Relaxed structures: Hf3Ge3N8

The amount of C in Hf3Ge3N8 was varied, by putting it in place of one N atom (next to 2 Ge and 2 Hf) in cells of 56 and 14 atoms. In each cell the atoms and the lattice relaxed.

C substituting for N (next to 2 Ge and 2 Hf) in Hf3Ge3N8 (Imm2), 3.12% C, spin-polarized, relaxed in r2SCAN:
56
Lattice="5.9686 -6.2466 -0.0195 5.9686 6.2466 0.0195 -5.9686 0.0283 9.0531" pbc="T T T"
N 7.397 -3.131 0.784
N 4.541 3.116 0.803
N 4.532 -3.138 0.86
N 7.405 3.109 0.879
N 1.448 -0.023 1.044
N 4.52 -0.023 1.044
Hf 5.986 -4.642 1.147
Hf 5.976 -1.635 1.142
N 7.426 -0.009 1.063
N 10.479 -0.009 1.063
Hf 5.952 1.605 1.166
Hf 5.961 4.612 1.161
Hf 2.984 -0.067 2.337
Hf 8.953 0.023 2.385
C 2.984 1.913 3.338
N 2.984 -1.862 3.448
N -0.014 -1.761 3.355
N 5.983 -1.761 3.355
N -0.066 1.731 3.368
N 6.034 1.731 3.368
N 2.984 -4.432 3.48
N 2.984 4.507 3.528
Ge 1.503 -3.146 3.641
Ge 4.466 -3.146 3.641
Ge 1.464 3.162 3.716
Ge 4.505 3.162 3.716
Ge -0.028 0.046 4.461
Ge 5.996 0.046 4.461
N 1.569 0.062 5.305
N 4.4 0.062 5.305
N -1.526 0.03 5.485
N 7.495 0.03 5.485
N 1.527 -3.089 5.595
N 4.442 -3.089 5.595
Hf 2.984 -1.461 5.628
Hf 2.984 -4.707 5.688
Hf 2.984 1.557 5.745
N 1.519 3.153 5.654
N 4.45 3.153 5.654
Hf 2.984 4.776 5.702
Hf 0.02 -3.1 6.944
Hf -0.02 3.147 6.964
N 2.984 -1.333 7.847
N -2.984 -1.353 7.889
N -2.984 1.399 7.888
N 2.984 1.401 7.886
N -0.019 -4.939 7.978
N 0.007 -1.27 7.984
N 0.019 1.307 7.997
N -0.007 4.977 8.004
Ge -4.497 0.018 8.132
Ge -1.471 0.018 8.132
Ge 1.491 0.015 8.184
Ge 4.478 0.015 8.184
Ge 2.984 -3.113 8.931
Ge 2.984 3.173 9

C substituting for N (next to 2 Ge and 2 Hf) in Hf3Ge3N8 (Imm2), 3.12% C, spin-polarized, relaxed in PBEsol:
56
Lattice="5.9713 -6.2287 -0.0177 5.9713 6.2287 0.0177 -5.9713 0.0257 9.0168" pbc="T T T"
N 7.393 -3.117 0.783
N 4.549 3.112 0.801
N 4.536 -3.131 0.882
N 7.407 3.098 0.899
N 1.452 -0.021 1.04
N 4.52 -0.021 1.04
Hf 5.996 -4.631 1.147
Hf 5.974 -1.626 1.141
N 7.428 -0.007 1.061
N 10.486 -0.007 1.061
Hf 5.947 1.597 1.165
Hf 5.969 4.603 1.159
Hf 2.986 -0.058 2.329
Hf 8.957 0.018 2.371
N -0.019 -1.742 3.344
N 5.99 -1.742 3.344
C 2.986 1.903 3.337
N 2.986 -1.852 3.427
N -0.064 1.718 3.355
N 6.035 1.718 3.355
N 2.986 -4.43 3.462
N 2.986 4.496 3.516
Ge 1.505 -3.137 3.604
Ge 4.466 -3.137 3.604
Ge 1.463 3.145 3.694
Ge 4.508 3.145 3.694
Ge -0.032 0.033 4.442
Ge 6.003 0.033 4.442
N 1.573 0.059 5.286
N 4.398 0.059 5.286
N -1.529 0.029 5.486
N 7.5 0.029 5.486
N 1.528 -3.079 5.57
N 4.443 -3.079 5.57
Hf 2.986 -1.464 5.609
N 1.518 3.144 5.638
N 4.454 3.144 5.638
Hf 2.986 -4.691 5.663
Hf 2.986 1.55 5.711
Hf 2.986 4.753 5.686
Hf 0.024 -3.094 6.915
Hf -0.024 3.135 6.933
N 2.986 -1.341 7.815
N -0.023 -4.921 7.946
N -2.986 -1.363 7.861
N -2.986 1.403 7.853
N 2.986 1.405 7.859
N 0.007 -1.273 7.951
N 0.023 1.308 7.964
N -0.007 4.955 7.969
Ge -4.5 0.018 8.077
Ge -1.471 0.018 8.077
Ge 1.492 0.015 8.142
Ge 4.479 0.015 8.142
Ge 2.986 -3.103 8.89
Ge 2.986 3.157 8.969

C substituting for N (next to 2 Ge and 2 Hf) in Hf3Ge3N8 (Imm2), 12.5% C, spin-polarized, relaxed in r2SCAN:
14
Lattice="-6.0165 0 0 0 6.2545 0.0701 -3.0082 -3.1783 -4.6089" pbc="T T T"
N -7.594 -0.011 -3.776
N -4.439 -0.011 -3.776
Hf -3.008 -1.536 -3.442
N -7.565 3.086 -3.43
N -4.468 3.086 -3.43
Hf -3.008 1.474 -3.336
Hf -6.016 3.048 -2.141
N -3.008 1.315 -1.165
N -3.008 4.853 -1.131
C -6.016 4.987 -1.105
N -6.016 1.29 -1.01
Ge -4.49 -0.037 -0.824
Ge -1.526 -0.037 -0.824
Ge -3.008 3.181 -0.06

C substituting for N (next to 2 Ge and 2 Hf) in Hf3Ge3N8 (Imm2), 12.5% C, spin-polarized, relaxed in PBEsol:
14
Lattice="-6.0196 0 0 0 6.243 0.0696 -3.0098 -3.1724 -4.5793" pbc="T T T"
N -7.606 -0.011 -3.763
N -4.433 -0.011 -3.763
Hf -3.01 -1.544 -3.409
N -7.568 3.084 -3.396
N -4.471 3.084 -3.396
Hf -3.01 1.476 -3.329
Hf -6.02 3.054 -2.107
N -3.01 1.32 -1.154
N -3.01 4.839 -1.125
C -6.02 4.977 -1.085
N -6.02 1.291 -1.002
Ge -4.494 -0.037 -0.829
Ge -1.525 -0.037 -0.829
Ge -3.01 3.154 -0.074
